Computed properties of SrMg3Cu (P21/m)

The starting structure is a calculated one from the Alexandria database (agm005851112).

Structure relaxed by r2SCAN in our DFT code. Also run on that structure: TASK (VASP). Relaxed separately: PBEsol (our DFT code) and the machine-learned potential MACE-MPA-0.

Computing times, on virtual CPUs of a shared AMD EPYC server
Method | k-points | One run
r2SCAN (our DFT code) | 6×5×4 | 68 s on 1 CPU
r2SCAN (VASP) | 6×5×4 | not given
PBEsol (our DFT code) | 6×5×4 | 48 s on 1 CPU
r2SCAN+rVV10 (our DFT code) | 6×5×4 | 50 s on 1 CPU
TASK (VASP) | 6×5×4 | not given
HISS (our DFT code) | 6×5×4 | 55 s on 6 CPUs
HSE06 (our DFT code) | 6×5×4 | 55 s on 6 CPUs
MACE-MPA-0 | n/a | under 1 s on 1 CPU
One run is the wall time to compute the 10-atom cell from scratch, at fixed geometry with those k-points, plus any analysis of its bands, orbitals and charges, which differs between methods.

TASK is a meta-GGA for band gaps, whose exchange depends strongly on the kinetic energy density, with LDA correlation. The density of states is a broadened average over interpolated bands, and can be 20% or more from the value at the Fermi level itself.

Property | Method and value
Formation energy (eV/atom) | r2SCAN gives −0.031, PBEsol gives −0.039, MACE-MPA-0 gives −0.057
Volume per atom (Å³) | r2SCAN gives 24.67, PBEsol gives 24.12, MACE-MPA-0 gives 25.31
Bulk modulus (GPa) | PBEsol gives 34, MACE-MPA-0 gives 29
Density of states at E_F (states/eV per atom) | r2SCAN gives 0.50, PBEsol gives 0.54, TASK gives 0.42
Highest phonon at Γ (cm⁻¹) | PBEsol gives 273, MACE-MPA-0 gives 240

It has no band gap in r2SCAN. It has none in HISS or HSE06 either.

At 0 K, MACE-MPA-0 finds a vibration that is very soft or unstable.

The crystal is monoclinic (P21/m). Its primitive cell in POSCAR format:
SrMg3Cu
1.0
-5.8345 0 0.0321
0 -6.0943 0
2.8927 0 6.9228
Mg Cu Sr
6 2 2
Direct
0.9581 0.75 0.6196
0.0419 0.25 0.3804
0.4757 0.9947 0.7013
0.5243 0.0053 0.2987
0.5243 0.4947 0.2987
0.4757 0.5053 0.7013
0.354 0.75 0.9649
0.646 0.25 0.0351
0.9282 0.75 0.1291
0.0718 0.25 0.8709